Relaxed structures: Hf3Sn

Superlattices of Hf3Sn and Nb3Sn were built with (111) interfaces. Each has n planes of Hf and then n of Nb, and n was varied. Each stands free: its atoms and lattice relaxed, so the two kinds of layer share one in-plane lattice. The two pure crystals are given unstrained, in the same structure.

Hf3Sn (Pm-3n), relaxed in r2SCAN+D3(BJ)-ATM:
{"group": "Pm-3n", "cell": {"a": 5.549}, "sites": [["Hf", "6c", 0, 0.5, 0.25], ["Sn", "2a", 0, 0, 0]]}

Hf3Sn (Pm-3n), relaxed in HSEsol:
{"group": "Pm-3n", "cell": {"a": 5.535}, "sites": [["Hf", "6c", 0, 0.5, 0.25], ["Sn", "2a", 0, 0, 0]]}

Hf3Nb3Sn2 (R32), 1 + 1 superlattice, relaxed in PBEsol:
{"group": "R32", "cell": {"a": 7.599, "c": 9.377}, "sites": [["Hf", "9e", 0, 0.2532, 0.5], ["Nb", "9d", 0, 0.7548, 0], ["Sn", "6c", 0, 0, 0.2483]]}

Hf3Nb3Sn2 (R32), 1 + 1 superlattice, relaxed in r2SCAN+D3(BJ)-ATM:
{"group": "R32", "cell": {"a": 7.637, "c": 9.441}, "sites": [["Hf", "9e", 0, 0.254, 0.5], ["Nb", "9d", 0, 0.7556, 0], ["Sn", "6c", 0, 0, 0.2491]]}

Hf3Nb3Sn2 (R32), 1 + 1 superlattice, relaxed in HSE06:
{"group": "R32", "cell": {"a": 7.573, "c": 9.729}, "sites": [["Hf", "9e", 0, 0.2532, 0.5], ["Nb", "9d", 0, 0.7684, 0], ["Sn", "6c", 0, 0, 0.2537]]}

Hf3Nb3Sn2 (R32), 1 + 1 superlattice, relaxed in HSEsol:
{"group": "R32", "cell": {"a": 7.518, "c": 9.619}, "sites": [["Hf", "9e", 0, 0.2529, 0.5], ["Nb", "9d", 0, 0.7668, 0], ["Sn", "6c", 0, 0, 0.2531]]}

Hf3Nb3Sn2 (R-3), 2 + 2 superlattice, relaxed in r2SCAN:
{"group": "R-3", "cell": {"a": 7.684, "c": 18.9}, "sites": [["Hf", "18f", 0.0089, 0.2566, 0.6206], ["Nb", "18f", 0.0132, 0.761, 0.8715], ["Sn", "3a", 0, 0, 0], ["Sn", "3b", 0, 0, 0.5], ["Sn", "6c", 0, 0, 0.253]]}

Hf3Nb3Sn2 (R-3), 2 + 2 superlattice, relaxed in PBEsol:
{"group": "R-3", "cell": {"a": 7.612, "c": 18.743}, "sites": [["Hf", "18f", 0.0085, 0.7526, 0.6209], ["Nb", "18f", 0.0121, 0.2521, 0.8718], ["Sn", "3a", 0, 0, 0], ["Sn", "3b", 0, 0, 0.5], ["Sn", "6c", 0, 0, 0.2522]]}

Hf3Nb3Sn2 (R-3), 2 + 2 superlattice, relaxed in r2SCAN+D3(BJ)-ATM:
{"group": "R-3", "cell": {"a": 7.657, "c": 18.84}, "sites": [["Hf", "18f", 0.0089, 0.2564, 0.6206], ["Nb", "18f", 0.013, 0.7608, 0.8715], ["Sn", "3a", 0, 0, 0], ["Sn", "3b", 0, 0, 0.5], ["Sn", "6c", 0, 0, 0.2531]]}

Hf3Nb3Sn2 (R-3), 2 + 2 superlattice, relaxed in HSE06:
{"group": "R-3", "cell": {"a": 7.688, "c": 18.874}, "sites": [["Hf", "18f", 0.0093, 0.2582, 0.6198], ["Nb", "18f", 0.0151, 0.7632, 0.8714], ["Sn", "3a", 0, 0, 0], ["Sn", "3b", 0, 0, 0.5], ["Sn", "6c", 0, 0, 0.2529]]}

Hf3Nb3Sn2 (R-3), 2 + 2 superlattice, relaxed in HSEsol:
{"group": "R-3", "cell": {"a": 7.622, "c": 18.723}, "sites": [["Hf", "18f", 0.0096, 0.7518, 0.62], ["Nb", "18f", 0.0146, 0.2523, 0.8714], ["Sn", "3a", 0, 0, 0], ["Sn", "3b", 0, 0, 0.5], ["Sn", "6c", 0, 0, 0.253]]}

Nb3Sn (Pm-3n), relaxed in r2SCAN:
{"group": "Pm-3n", "cell": {"a": 5.305}, "sites": [["Nb", "6c", 0, 0.5, 0.25], ["Sn", "2a", 0, 0, 0]]}

Nb3Sn (Pm-3n), relaxed in r2SCAN+D3(BJ)-ATM:
{"group": "Pm-3n", "cell": {"a": 5.287}, "sites": [["Nb", "6c", 0, 0.5, 0.25], ["Sn", "2a", 0, 0, 0]]}

Nb3Sn (Pm-3n), relaxed in HSE06:
{"group": "Pm-3n", "cell": {"a": 5.286}, "sites": [["Nb", "6c", 0, 0.5, 0.25], ["Sn", "2a", 0, 0, 0]]}

Nb3Sn (Pm-3n), relaxed in HSEsol:
{"group": "Pm-3n", "cell": {"a": 5.247}, "sites": [["Nb", "6c", 0, 0.5, 0.25], ["Sn", "2a", 0, 0, 0]]}
